Relaxed structures: AuCuSn2

A uniaxial stress strained AuCuSn2 along [010]. Positive strain is tensile. Indices refer to the conventional cell of the ordered crystal (Imm2). On the hexagonal axes of the simpler crystal in which Cu and Au aren't told apart, [010] is of the type <0001>. The atoms and the rest of the lattice relaxed, so that the only stress is the imposed one.

AuCuSn2 (Imm2), -0.5% uniaxial strain along [010], relaxed in PBEsol (VASP):
{"group": "Imm2", "cell": {"a": 4.279, "b": 10.44, "c": 7.309}, "sites": [["Au", "4d", 0, 0.1327, 0.9907], ["Cu", "4d", 0, 0.3823, 0.0083], ["Sn", "2a", 0, 0, 0.6518], ["Sn", "2b", 0, 0.5, 0.6747], ["Sn", "4d", 0, 0.2389, 0.3377]]}

AuCuSn2 (Imm2), -1% uniaxial strain along [010], relaxed in PBEsol (VASP):
{"group": "Imm2", "cell": {"a": 4.286, "b": 10.388, "c": 7.318}, "sites": [["Au", "4d", 0, 0.1328, 0.9907], ["Cu", "4d", 0, 0.3824, 0.0084], ["Sn", "2a", 0, 0, 0.6518], ["Sn", "2b", 0, 0.5, 0.6747], ["Sn", "4d", 0, 0.2389, 0.3377]]}

AuCuSn2 (Imm2), -1.5% uniaxial strain along [010], relaxed in PBEsol (VASP):
{"group": "Imm2", "cell": {"a": 4.292, "b": 10.335, "c": 7.327}, "sites": [["Au", "4d", 0, 0.3671, 0.9907], ["Cu", "4d", 0, 0.1175, 0.0084], ["Sn", "2a", 0, 0, 0.6746], ["Sn", "2b", 0, 0.5, 0.6518], ["Sn", "4d", 0, 0.261, 0.3377]]}

AuCuSn2 (Imm2), -1.5% uniaxial strain along [010], other dimensions held, relaxed in PBEsol (VASP):
{"group": "Imm2", "cell": {"a": 4.272, "b": 10.335, "c": 7.299}, "sites": [["Au", "4d", 0, 0.3672, 0.9905], ["Cu", "4d", 0, 0.1176, 0.0086], ["Sn", "2a", 0, 0, 0.6749], ["Sn", "2b", 0, 0.5, 0.6518], ["Sn", "4d", 0, 0.2612, 0.3376]]}
